Computed properties of Cu2N2C2SO (Pm)

This crystal was derived from AgNCO (P21/m) by replacing 50% of the O by S in an ordered pattern, then replacing Ag by Cu.

rVV10: plane-wave DFT (our DFT code), gave the structure
DD-r2SCANH: dielectric-dependent hybrid DFT (our DFT code), at the rVV10 geometry
MACE-MPA-0+D3(BJ): machine-learned potential, relaxed for itself

Computing times, on virtual CPUs of a shared Intel Xeon server
Method | k-points | One run
rVV10 (our DFT code) | 7×4×5 | 82 s on 1 CPU
DD-r2SCANH (our DFT code) | 4×2×3 | 2.6 min on 1 CPU
MACE-MPA-0+D3(BJ) | n/a | under 1 s on 1 CPU
One run is the wall time to compute the 8-atom cell from scratch, at fixed geometry with those k-points, plus any analysis of its bands, orbitals and charges, which differs between methods. One run of DD-r2SCANH (our DFT code) leaves out the run for its permittivity.

The formation energy's elemental references include diamond-cubic C and the S8 molecule. DD-r2SCANH is a dielectric-dependent global hybrid on r2SCAN, whose share of exact exchange is 1/ε∞. By the cell's electronic permittivity in r2SCAN, 1/ε∞ is 23.7%. The geometry comes from the rVV10 functional, which tends to make lattice constants too large, by up to about 3%.

Method | Band gap (eV) | Formation energy (eV/atom) | Volume per atom (Å³) | Bulk modulus (GPa)
rVV10 | 1.86 | −0.104 | 16.09 | 16
DD-r2SCANH | 4.03 | n/a | n/a | n/a
MACE-MPA-0+D3(BJ) | n/a | −0.085 | 14.74 | n/a

In rVV10 the gap is indirect. Local-orbital rev-vdW-DF2 in the program CP2K has no result, as its relaxation didn't settle in 14 steps. r2SCAN+D3(BJ) in our DFT code has no result, as its relaxation didn't settle in 14 steps.

At 0 K, rVV10 finds no imaginary vibration at the zone centre, though MACE-MPA-0+D3(BJ) finds almost no stiffness against one strain.

The crystal is monoclinic (Pm). Its primitive cell in POSCAR format:
Cu2N2C2SO
1.0
3.6715 0 -0.0634
0 5.9136 0
-0.0966 0 5.9286
C N S O Cu
2 2 1 1 2
Direct
0.2148 0.75 0.375
0.7842 0.25 0.6122
0.09 0.75 0.1824
0.8685 0.25 0.8139
0.3802 0.75 0.6269
0.7 0.25 0.4177
0.9811 0.5095 0.986
0.9811 0.9905 0.986